Relaxed structures: Zr2Al

One point defect at a time was put into Zr2Al: Al vacancy; Al-on-Zr antisite (14-fold site); Zr vacancy (11-fold site). The perfect cell has 36 atoms. Its lattice was held, and the atoms relaxed.

Zr2Al (P63/mmc), relaxed in PBEsol (VASP):
{"group": "P6_3/mmc", "cell": {"a": 4.861, "c": 5.862}, "sites": [["Al", "2c", "1/3", "2/3", 0.25], ["Zr", "2a", 0, 0, 0], ["Zr", "2d", "1/3", "2/3", 0.75]]}

A neutral Al vacancy in Zr2Al (P63/mmc), 36-atom cell, relaxed in PBEsol (VASP):
{"group": "P-62m", "cell": {"a": 8.419, "c": 11.725}, "sites": [["Al", "1b", 0, 0, 0.5], ["Al", "2c", "1/3", "2/3", 0], ["Al", "2d", "1/3", "2/3", 0.5], ["Al", "6i", 0, 0.33, 0.2494], ["Zr", "2e", 0, 0, 0.244], ["Zr", "3f", 0, 0.2914, 0], ["Zr", "3g", 0, 0.3333, 0.5], ["Zr", "4h", "1/3", "2/3", 0.254], ["Zr", "6i", 0, 0.6535, 0.1298], ["Zr", "6i", 0, 0.668, 0.3736]]}

A neutral Al-on-Zr antisite (14-fold site) in Zr2Al (P63/mmc), 36-atom cell, relaxed in PBEsol (VASP):
{"group": "P-31m", "cell": {"a": 8.419, "c": 11.725}, "sites": [["Al", "1a", 0, 0, 0], ["Al", "6k", 0, 0.3317, 0.627], ["Al", "6k", 0, 0.3491, 0.1275], ["Zr", "1b", 0, 0, 0.5], ["Zr", "2c", "1/3", "2/3", 0], ["Zr", "2d", "1/3", "2/3", 0.5], ["Zr", "2e", 0, 0, 0.2539], ["Zr", "4h", "1/3", "2/3", 0.2462], ["Zr", "6k", 0, 0.317, 0.8809], ["Zr", "6k", 0, 0.3345, 0.3754]]}

A neutral Zr vacancy (11-fold site) in Zr2Al (P63/mmc), 36-atom cell, relaxed in PBEsol (VASP):
{"group": "P-62m", "cell": {"a": 8.419, "c": 11.725}, "sites": [["Al", "2e", 0, 0, 0.2401], ["Al", "3f", 0, 0.3195, 0], ["Al", "3g", 0, 0.3327, 0.5], ["Al", "4h", "1/3", "2/3", 0.2498], ["Zr", "1b", 0, 0, 0.5], ["Zr", "2c", "1/3", "2/3", 0], ["Zr", "2d", "1/3", "2/3", 0.5], ["Zr", "6i", 0, 0.3369, 0.2528], ["Zr", "6i", 0, 0.6675, 0.3727], ["Zr", "6i", 0, 0.673, 0.1252]]}
